Relaxed structures: ScInN2

In ScInN2, one In atom in 6 (site 1 of 3) was replaced by Si or Ga. All runs used one cell of 24 atoms, in which the atoms and the lattice relaxed.

ScInN2 (Pm), relaxed in r2SCAN (VASP):
{"group": "Pm", "cell": {"a": 5.629, "b": 3.258, "c": 7.904, "beta": 90.14}, "sites": [["In", "1a", 0.6671, 0, 0.6605], ["In", "1a", 0.9991, 0, 0.0035], ["In", "1b", 0.4991, 0.5, 0.0011], ["N", "1a", 0.01, 0, 0.4968], ["N", "1a", 0.3282, 0, 0.8289], ["N", "1a", 0.6681, 0, 0.177], ["N", "1b", 0.1663, 0.5, 0.1743], ["N", "1b", 0.4937, 0.5, 0.4926], ["N", "1b", 0.8329, 0.5, 0.8323], ["Sc", "1a", 0.3332, 0, 0.3336], ["Sc", "1b", 0.1682, 0.5, 0.6664], ["Sc", "1b", 0.8342, 0.5, 0.333]]}

Si substituting for In (site 1 of 3) in ScInN2 (Pm), 1 in 6, relaxed in r2SCAN (VASP):
24
Lattice="-5.5874 3.2171 -0.0362 5.5874 3.2171 0.0362 -0.0508 3.2171 -7.8657" pbc="T T T"
In -2.9 4.861 -7.875
In -0.094 6.434 -7.86
In 2.688 4.79 -7.839
N -0.789 4.563 -6.776
N -0.789 8.305 -6.776
N 1.821 6.434 -6.518
N -3.559 6.434 -6.445
In -1.854 3.217 -5.262
Sc -4.661 4.851 -5.283
Sc 0.927 4.8 -5.247
In -1.889 6.434 -5.114
N -0.011 6.434 -3.995
N 0.045 3.217 -3.882
N -2.866 4.829 -3.848
N 2.721 4.822 -3.812
Sc -0.955 1.631 -2.64
Sc 1.832 3.217 -2.591
Sc -0.955 4.803 -2.64
Sc 1.831 6.434 -2.605
N -1.899 3.217 -1.385
N 3.828 3.217 -1.25
N 0.77 1.405 -1.218
N 0.77 5.029 -1.218
Si 5.326 3.217 -0.176

Si substituting for In (site 1 of 3) in ScInN2 (Pm), 1 in 6, relaxed in PBEsol (VASP):
24
Lattice="-5.5521 3.2035 -0.0311 5.5521 3.2035 0.0311 -0.0437 3.2035 -7.8186" pbc="T T T"
In -2.872 4.837 -7.829
In 2.681 4.774 -7.798
In -0.088 6.407 -7.816
N -0.777 4.545 -6.729
N -0.777 8.269 -6.729
N 1.812 6.407 -6.471
N -3.556 6.407 -6.411
In -1.838 3.203 -5.218
Sc -4.63 4.828 -5.243
Sc 0.922 4.783 -5.212
In -1.874 6.407 -5.088
N 0.001 6.407 -3.965
N 0.057 3.203 -3.851
N -2.853 4.813 -3.814
N 2.699 4.797 -3.783
Sc -0.946 1.624 -2.628
Sc 1.828 3.203 -2.571
Sc -0.946 4.783 -2.628
Sc 1.824 6.407 -2.597
N -1.884 3.203 -1.389
N 3.803 3.203 -1.261
N 0.764 1.394 -1.216
N 0.764 5.013 -1.216
Si 5.316 3.203 -0.18

Ga substituting for In (site 1 of 3) in ScInN2 (Pm), 1 in 6, relaxed in r2SCAN (VASP):
24
Lattice="-5.5921 3.2362 -0.0071 5.5921 3.2362 0.0071 -0.0101 3.2362 -7.839" pbc="T T T"
N -0.906 4.793 -6.578
N -0.906 8.152 -6.578
N -3.805 6.472 -6.547
N 1.832 6.472 -6.486
In -1.855 3.236 -5.188
Sc 0.924 4.848 -5.246
In -1.871 6.472 -5.189
Sc 0.924 8.097 -5.246
N 0.061 3.236 -3.874
N 2.754 4.841 -3.851
N -2.838 4.868 -3.858
N 0.037 6.472 -3.914
Sc -0.927 1.611 -2.592
Sc 1.858 3.236 -2.612
Sc -0.927 4.861 -2.592
Sc 1.851 6.472 -2.599
N -1.861 3.236 -1.393
N 0.896 1.561 -1.314
N 3.79 3.236 -1.329
N 0.896 4.911 -1.314
In 2.791 1.618 -0.004
In -0.005 3.236 -0.025
In 2.791 4.855 -0.004
Ga -0.013 6.472 -0.049

Ga substituting for In (site 1 of 3) in ScInN2 (Pm), 1 in 6, relaxed in PBEsol (VASP):
24
Lattice="-5.5643 3.2218 -0.0085 5.5643 3.2218 0.0085 -0.012 3.2218 -7.7922" pbc="T T T"
N -0.902 4.77 -6.54
N -3.793 6.444 -6.503
N -0.902 8.118 -6.54
N 1.819 6.444 -6.439
Sc 0.92 4.827 -5.211
In -1.863 6.444 -5.154
Sc 0.92 8.06 -5.211
In -1.846 3.222 -5.148
N 0.043 6.444 -3.888
N 0.069 3.222 -3.846
N -2.831 4.847 -3.826
N 2.733 4.819 -3.818
Sc -0.924 1.605 -2.579
Sc 1.848 3.222 -2.591
Sc -0.924 4.839 -2.579
Sc 1.841 6.444 -2.585
N -1.852 3.222 -1.4
N 0.891 1.553 -1.314
N 3.772 3.222 -1.333
N 0.891 4.891 -1.314
Ga -0.011 6.444 -0.058
In 2.776 1.611 -0.004
In -0.006 3.222 -0.029
In 2.776 4.833 -0.004
